Relaxed structures: SnAl2

Films of SnAl2 were cut with (0001) or (11-20) faces. Each has the bulk's composition, and bare surfaces. The in-plane lattice was held at the bulk's, and all atoms relaxed.

SnAl2 (P6222), relaxed in PBEsol:
{"group": "P6_222", "cell": {"a": 5.147, "c": 7.906}, "sites": [["Al", "6j", 0.1644, 0.3287, 0.5], ["Sn", "3d", 0, 0.5, "1/6"]]}

The (0001) surface of SnAl2 (P6222), 13.0 Å film, relaxed in PBEsol:
15
Lattice="5.1472 0 0 -2.5736 4.4576 0 0 0 23.4363" pbc="T T F"
Sn -1.287 2.229 6.369
Al 1.262 0.757 6.697
Al 1.312 3.7 6.697
Al -0.041 1.489 9.088
Al 2.614 2.969 9.088
Sn 2.574 0 9.174
Al 3.879 0.732 11.718
Sn 1.287 2.229 11.718
Al -1.306 3.726 11.718
Al 1.31 0.709 14.348
Sn -1.287 2.229 14.262
Al 1.264 3.749 14.348
Al 0.025 1.471 16.739
Al 2.549 2.986 16.739
Sn 2.574 0 17.067

The (11-20) surface of SnAl2 (P6222), 11.2 Å film, relaxed in PBEsol:
39
Lattice="7.9064 0 0 0 8.9153 0 0 0 23.3266" pbc="T T F"
Sn 1.318 0 6.41
Al 1.065 3.042 6.849
Al 1.571 5.874 6.849
Sn 4.001 2.055 7.387
Sn 6.541 6.861 7.387
Al 6.79 0.972 7.766
Al 3.751 7.944 7.766
Al 6.516 3.85 7.992
Al 4.026 5.065 7.992
Al 1.526 1.403 9.066
Al 1.109 7.512 9.066
Sn 1.318 4.458 9.35
Al 4.047 0.801 10.073
Al 6.495 8.114 10.073
Al 4.08 3.681 10.397
Al 6.461 5.235 10.397
Sn 6.661 2.073 10.473
Sn 3.88 6.843 10.473
Sn 1.318 0 11.663
Al 1.318 2.843 11.663
Al 1.318 6.072 11.663
Sn 3.88 2.073 12.854
Al 6.461 3.681 12.93
Al 4.08 5.235 12.93
Sn 6.661 6.843 12.854
Al 6.495 0.801 13.253
Al 4.047 8.114 13.253
Sn 1.318 4.458 13.977
Al 1.109 1.403 14.261
Al 1.526 7.512 14.261
Al 4.026 3.85 15.334
Al 6.516 5.065 15.334
Al 3.751 0.972 15.561
Al 6.79 7.944 15.561
Sn 6.541 2.055 15.94
Sn 4.001 6.861 15.94
Al 1.571 3.042 16.477
Al 1.065 5.874 16.477
Sn 1.318 0 16.917
